Tetragonal ZrWN from first principles

The starting structure is that of NbCrN (P4/nmm), with Nb replaced by W and Cr replaced by Zr.

Structure relaxed by PBEsol in the program VASP. Relaxed separately: the machine-learned potential PET-OMAD-S.

Computing times, on virtual CPUs of a shared server
Method | k-points | One run
PBEsol (VASP) | 13×13×4 | 3 min on 1 CPU
r2SCAN (VASP) | 13×13×4 | 4.2 min on 2 CPUs
PET-OMAD-S | n/a | under 1 s on 1 CPU
One run is the wall time to compute the 6-atom cell from scratch, at fixed geometry with those k-points, plus any analysis of its bands, orbitals and charges, which differs between methods.

The plasma energy is the unscreened one, from the bands' slopes on the Fermi surface, which was sampled on a fine grid of its own, and not on the k-mesh. It is not the plasmon's energy, which is shifted by transitions between bands. Among metals that have been measured, Drude fits to optical data mostly come within 10% of such values for simple and noble metals. They are up to about 40% lower for transition metals and their compounds, and lower still for strongly correlated ones. The mean over directions is a root mean square. Spin-orbit coupling can matter with W: in tests on metals with 5d elements, it lowered the plasma energy by 5% typically and 17% at most. The product ρλ of resistivity and mean free path follows from the Fermi surface alone, which was sampled on a fine grid of its own, and not on the k-mesh. It assumes one mean free path λ for all electrons, and gives neither ρ nor λ by itself. The smaller it is, the less resistivity a thin film's or wire's surfaces add. As a guide to real films it is rough: among metals that have been measured, fits to resistivity against thickness match it for some, and are larger for most, at times tenfold. The mean over directions is a harmonic one, and can be far from the value in any one direction: here the values in the basal plane and along c differ by a factor of up to 1.7. Spin-orbit coupling can matter with W: in tests on W and Pt, it raised ρλ by 10 to 25%.

The crystal is tetragonal (P4/nmm). Its primitive cell in POSCAR format:
ZrWN
1.0
2.9996 0 0
0 2.9996 0
0 0 9.4696
N Zr W
2 2 2
Direct
0 0.5 0.1048
0.5 0 0.8952
0 0.5 0.3478
0.5 0 0.6522
0.5 0 0.1333
0 0.5 0.8667

At 0 K, PET-OMAD-S finds it unstable, with imaginary vibration in a supercell of 24 atoms (down to 120i cm⁻¹).

Method | Formation energy (eV/atom) | Volume per atom (Å³) | Drude plasma energy (mean over directions), in eV | Resistivity times mean free path, ρλ (mean over directions), in 10⁻¹⁶ Ω m²
PBEsol | −0.302 | 14.20 | 4.09 | 9.93
PET-OMAD-S | −0.319 | 13.96 | n/a | n/a

It has no band gap in PBEsol, and the states at the Fermi level are mainly W d and Zr d.